Relaxed structures: HfTiGeSi3

In HfTiGeSi3, every Hf atom was replaced by Zr, Nb or Ta. Each began in the structure of HfTiGeSi3, and the atoms and the lattice relaxed within its symmetry.

HfTiGeSi3 (C2), relaxed in r2SCAN+D3(BJ) (our DFT code):
{"group": "C2", "cell": {"a": 4.939, "b": 8.473, "c": 5.009, "beta": 119.51}, "sites": [["Ge", "2a", 0, 0.1623, 0], ["Hf", "2a", 0, 0.5, 0], ["Si", "2a", 0, 0.8398, 0], ["Si", "2b", 0, 0.5905, 0.5], ["Si", "2b", 0, 0.9058, 0.5], ["Ti", "2b", 0, 0.2516, 0.5]]}

HfTiGeSi3 (C2), relaxed in HSE06 (our DFT code):
{"group": "C2", "cell": {"a": 4.958, "b": 8.528, "c": 5.024, "beta": 119.45}, "sites": [["Ge", "2a", 0, 0.1628, 0], ["Hf", "2a", 0, 0.4999, 0], ["Si", "2a", 0, 0.8388, 0], ["Si", "2b", 0, 0.5902, 0.5], ["Si", "2b", 0, 0.9066, 0.5], ["Ti", "2b", 0, 0.2517, 0.5]]}

HfTiGeSi3 (C2), relaxed in HISS (our DFT code):
{"group": "C2", "cell": {"a": 4.935, "b": 8.498, "c": 4.999, "beta": 119.46}, "sites": [["Ge", "2a", 0, 0.1628, 0], ["Hf", "2a", 0, 0.4999, 0], ["Si", "2a", 0, 0.8388, 0], ["Si", "2b", 0, 0.5903, 0.5], ["Si", "2b", 0, 0.9065, 0.5], ["Ti", "2b", 0, 0.2517, 0.5]]}

ZrTiGeSi3 (C2), relaxed in r2SCAN+D3(BJ) (our DFT code):
{"group": "C2", "cell": {"a": 4.974, "b": 8.524, "c": 5.039, "beta": 119.54}, "sites": [["Ge", "2a", 0, 0.1619, 0], ["Si", "2a", 0, 0.8402, 0], ["Si", "2b", 0, 0.5916, 0.5], ["Si", "2b", 0, 0.9046, 0.5], ["Ti", "2b", 0, 0.2517, 0.5], ["Zr", "2a", 0, 0.4999, 0]]}

ZrTiGeSi3 (C2), relaxed in HSE06 (our DFT code):
{"group": "C2", "cell": {"a": 4.984, "b": 8.562, "c": 5.045, "beta": 119.51}, "sites": [["Ge", "2a", 0, 0.1628, 0], ["Si", "2a", 0, 0.8389, 0], ["Si", "2b", 0, 0.5903, 0.5], ["Si", "2b", 0, 0.9063, 0.5], ["Ti", "2b", 0, 0.2517, 0.5], ["Zr", "2a", 0, 0.5, 0]]}

ZrTiGeSi3 (C2), relaxed in HISS (our DFT code):
{"group": "C2", "cell": {"a": 4.963, "b": 8.538, "c": 5.022, "beta": 119.52}, "sites": [["Ge", "2a", 0, 0.1627, 0], ["Si", "2a", 0, 0.8389, 0], ["Si", "2b", 0, 0.5907, 0.5], ["Si", "2b", 0, 0.906, 0.5], ["Ti", "2b", 0, 0.2517, 0.5], ["Zr", "2a", 0, 0.5, 0]]}

NbTiGeSi3 (C2), relaxed in r2SCAN (our DFT code):
{"group": "C2", "cell": {"a": 4.852, "b": 8.411, "c": 4.952, "beta": 119.14}, "sites": [["Ge", "2a", 0, 0.1622, 0], ["Nb", "2a", 0, 0.4994, 0], ["Si", "2a", 0, 0.8397, 0], ["Si", "2b", 0, 0.5945, 0.5], ["Si", "2b", 0, 0.9024, 0.5], ["Ti", "2b", 0, 0.2519, 0.5]]}

NbTiGeSi3 (C2), relaxed in PBEsol (our DFT code):
{"group": "C2", "cell": {"a": 4.83, "b": 8.335, "c": 4.941, "beta": 119.1}, "sites": [["Ge", "2a", 0, 0.1635, 0], ["Nb", "2a", 0, 0.4997, 0], ["Si", "2a", 0, 0.8384, 0], ["Si", "2b", 0, 0.5921, 0.5], ["Si", "2b", 0, 0.9047, 0.5], ["Ti", "2b", 0, 0.2516, 0.5]]}

NbTiGeSi3 (C2), relaxed in r2SCAN+D3(BJ) (our DFT code):
{"group": "C2", "cell": {"a": 4.822, "b": 8.345, "c": 4.929, "beta": 119.11}, "sites": [["Ge", "2a", 0, 0.1625, 0], ["Nb", "2a", 0, 0.4995, 0], ["Si", "2a", 0, 0.8394, 0], ["Si", "2b", 0, 0.594, 0.5], ["Si", "2b", 0, 0.9029, 0.5], ["Ti", "2b", 0, 0.2518, 0.5]]}

NbTiGeSi3 (C2), relaxed in HSE06 (our DFT code):
{"group": "C2", "cell": {"a": 4.834, "b": 8.399, "c": 4.932, "beta": 119.18}, "sites": [["Ge", "2a", 0, 0.1626, 0], ["Nb", "2a", 0, 0.4995, 0], ["Si", "2a", 0, 0.8391, 0], ["Si", "2b", 0, 0.5942, 0.5], ["Si", "2b", 0, 0.9028, 0.5], ["Ti", "2b", 0, 0.2519, 0.5]]}

NbTiGeSi3 (C2), relaxed in HISS (our DFT code):
{"group": "C2", "cell": {"a": 4.81, "b": 8.375, "c": 4.906, "beta": 119.19}, "sites": [["Ge", "2a", 0, 0.1624, 0], ["Nb", "2a", 0, 0.4994, 0], ["Si", "2a", 0, 0.8392, 0], ["Si", "2b", 0, 0.5947, 0.5], ["Si", "2b", 0, 0.9023, 0.5], ["Ti", "2b", 0, 0.2519, 0.5]]}

TaTiGeSi3 (C2), relaxed in r2SCAN (our DFT code):
{"group": "C2", "cell": {"a": 4.841, "b": 8.397, "c": 4.942, "beta": 119.12}, "sites": [["Ge", "2a", 0, 0.1619, 0], ["Si", "2a", 0, 0.8398, 0], ["Si", "2b", 0, 0.595, 0.5], ["Si", "2b", 0, 0.9021, 0.5], ["Ta", "2a", 0, 0.4992, 0], ["Ti", "2b", 0, 0.252, 0.5]]}

TaTiGeSi3 (C2), relaxed in PBEsol (our DFT code):
{"group": "C2", "cell": {"a": 4.823, "b": 8.328, "c": 4.934, "beta": 119.07}, "sites": [["Ge", "2a", 0, 0.1631, 0], ["Si", "2a", 0, 0.8385, 0], ["Si", "2b", 0, 0.5929, 0.5], ["Si", "2b", 0, 0.9041, 0.5], ["Ta", "2a", 0, 0.4996, 0], ["Ti", "2b", 0, 0.2517, 0.5]]}

TaTiGeSi3 (C2), relaxed in r2SCAN+D3(BJ) (our DFT code):
{"group": "C2", "cell": {"a": 4.813, "b": 8.333, "c": 4.92, "beta": 119.09}, "sites": [["Ge", "2a", 0, 0.1622, 0], ["Si", "2a", 0, 0.8394, 0], ["Si", "2b", 0, 0.5945, 0.5], ["Si", "2b", 0, 0.9026, 0.5], ["Ta", "2a", 0, 0.4994, 0], ["Ti", "2b", 0, 0.2519, 0.5]]}

TaTiGeSi3 (C2), relaxed in HSE06 (our DFT code):
{"group": "C2", "cell": {"a": 4.831, "b": 8.402, "c": 4.926, "beta": 119.17}, "sites": [["Ge", "2a", 0, 0.1621, 0], ["Si", "2a", 0, 0.8393, 0], ["Si", "2b", 0, 0.595, 0.5], ["Si", "2b", 0, 0.9021, 0.5], ["Ta", "2a", 0, 0.4993, 0], ["Ti", "2b", 0, 0.252, 0.5]]}

TaTiGeSi3 (C2), relaxed in HISS (our DFT code):
{"group": "C2", "cell": {"a": 4.807, "b": 8.377, "c": 4.901, "beta": 119.18}, "sites": [["Ge", "2a", 0, 0.1619, 0], ["Si", "2a", 0, 0.8395, 0], ["Si", "2b", 0, 0.5955, 0.5], ["Si", "2b", 0, 0.9017, 0.5], ["Ta", "2a", 0, 0.4993, 0], ["Ti", "2b", 0, 0.252, 0.5]]}

TaTiGeSi3 (C2), relaxed in LDA (SIESTA):
{"group": "C2", "cell": {"a": 4.797, "b": 8.275, "c": 4.907, "beta": 119.08}, "sites": [["Ge", "2a", 0, 0.1635, 0], ["Si", "2a", 0, 0.8384, 0], ["Si", "2b", 0, 0.5923, 0.5], ["Si", "2b", 0, 0.9045, 0.5], ["Ta", "2a", 0, 0.4995, 0], ["Ti", "2b", 0, 0.2518, 0.5]]}

NbTiGeSi3 (C2), held on the lattice of HfTiGeSi3, relaxed in r2SCAN (our DFT code):
{"group": "C2", "cell": {"a": 4.969, "b": 8.536, "c": 5.033, "beta": 119.53}, "sites": [["Ge", "2a", 0, 0.1619, 0], ["Nb", "2a", 0, 0.4996, 0], ["Si", "2a", 0, 0.8403, 0], ["Si", "2b", 0, 0.595, 0.5], ["Si", "2b", 0, 0.9015, 0.5], ["Ti", "2b", 0, 0.2519, 0.5]]}

NbTiGeSi3 (C2), held on the lattice of HfTiGeSi3, relaxed in PBEsol (our DFT code):
{"group": "C2", "cell": {"a": 4.942, "b": 8.461, "c": 5.018, "beta": 119.5}, "sites": [["Ge", "2a", 0, 0.1635, 0], ["Nb", "2a", 0, 0.5, 0], ["Si", "2a", 0, 0.8388, 0], ["Si", "2b", 0, 0.5922, 0.5], ["Si", "2b", 0, 0.9041, 0.5], ["Ti", "2b", 0, 0.2515, 0.5]]}

NbTiGeSi3 (C2), held on the lattice of HfTiGeSi3, relaxed in r2SCAN+D3(BJ) (our DFT code):
{"group": "C2", "cell": {"a": 4.939, "b": 8.473, "c": 5.009, "beta": 119.51}, "sites": [["Ge", "2a", 0, 0.1622, 0], ["Nb", "2a", 0, 0.4997, 0], ["Si", "2a", 0, 0.84, 0], ["Si", "2b", 0, 0.5944, 0.5], ["Si", "2b", 0, 0.902, 0.5], ["Ti", "2b", 0, 0.2517, 0.5]]}

NbTiGeSi3 (C2), held on the lattice of HfTiGeSi3, relaxed in HSE06 (our DFT code):
{"group": "C2", "cell": {"a": 4.958, "b": 8.528, "c": 5.024, "beta": 119.45}, "sites": [["Ge", "2a", 0, 0.1622, 0], ["Nb", "2a", 0, 0.4996, 0], ["Si", "2a", 0, 0.8394, 0], ["Si", "2b", 0, 0.5947, 0.5], ["Si", "2b", 0, 0.9021, 0.5], ["Ti", "2b", 0, 0.2519, 0.5]]}

NbTiGeSi3 (C2), held on the lattice of HfTiGeSi3, relaxed in HISS (our DFT code):
{"group": "C2", "cell": {"a": 4.935, "b": 8.498, "c": 4.999, "beta": 119.46}, "sites": [["Ge", "2a", 0, 0.162, 0], ["Nb", "2a", 0, 0.4995, 0], ["Si", "2a", 0, 0.8397, 0], ["Si", "2b", 0, 0.5953, 0.5], ["Si", "2b", 0, 0.9016, 0.5], ["Ti", "2b", 0, 0.2519, 0.5]]}
